PrNiAs (P63/mmc)

The starting structure is Materials Project mp-1209365.

Method
VASP relaxed the atoms and the lattice in PBE, with PBE PAW potentials (Ni_pv, As, Pr_3), a 520 eV cutoff, Gaussian smearing of 0.1 eV and 7×7×2 k-points along the computed cell's own vectors. The spins are collinear and spin–orbit coupling is left out, so no moment has an orbital part. An atom's moment is the part within a sphere round it, so the atoms' moments needn't add up to the cell's.

Computing times, on virtual CPUs of a shared Intel Xeon server
Method | k-points | Work | Runs | Total CPU time
PBE (VASP) | 7×7×2 | 1 cell of 12 atoms, relaxed | 7 | 7.1 h
A total includes any relaxation, mostly from another method's geometry, and further runs for band edges, spin states, other properties or references, whose cells and meshes can differ.

The 4f electrons of Pr are frozen in the core, as in Pr³⁺, so no computed moment includes theirs. By Hund's rules the free ion has 3.2 μB, from spin and orbit together, and a crystal's field can lower that. The PBE formation energy is against the pure elements, each relaxed by the same method, and has no fitted corrections. In a test on known compounds, such values lay typically 0.05 eV per atom from measured enthalpies, and over 0.18 in one case of ten. It doesn't show whether the crystal is stable against other compounds.

Structure
The crystal is hexagonal, P63/mmc (No. 194), with a = 4.135 Å, c = 16.352 Å. These and the sites are of the conventional cell, and the computed one has 12 atoms.

Element | Site | Position | Spin moment in PBE, without the 4f electrons of Pr (μB)
Ni | 4f | 1/3, 2/3, 0.1258 | 0.00
As | 4f | 2/3, 1/3, 0.1244 | 0.00
Pr | 2b | 0, 0, 1/4 | 0.00
Pr | 2a | 0, 0, 0 | 0.00

Results
Property | Method and value
Net spin moment of the 12-atom cell, without the 4f electrons of Pr | PBE gives 0.00 μB
Formation energy | PBE gives −1.019 eV/atom
Volume | PBE gives 20.18 Å³ per atom

In PBE the state given has no atom with a moment of 0.1 μB or more, and no gap or one of under 0.1 eV. Its spins started with sizes of 1.5 μB on Ni. The crystal was first relaxed from a start with parallel spins, and two other patterns of signs were then tried at that geometry. Both ended with much the same moments as the first. An order that wasn't tried may lie lower. The relaxation kept the symmetry of the atoms and their starting spins. Any distortions of under 0.02 Å were then averaged out.